Relaxed structures: AlAs

In AlAs, every As atom was replaced by N or P. Each began in the structure of AlAs, and the atoms and the lattice relaxed within its symmetry.

AlP (F-43m), held on the lattice of AlAs, relaxed in PBE+D3 (Quantum ESPRESSO):
{"group": "F-43m", "cell": {"a": 5.693}, "sites": [["Al", "4a", 0, 0, 0], ["P", "4d", 0.25, 0.25, 0.75]]}
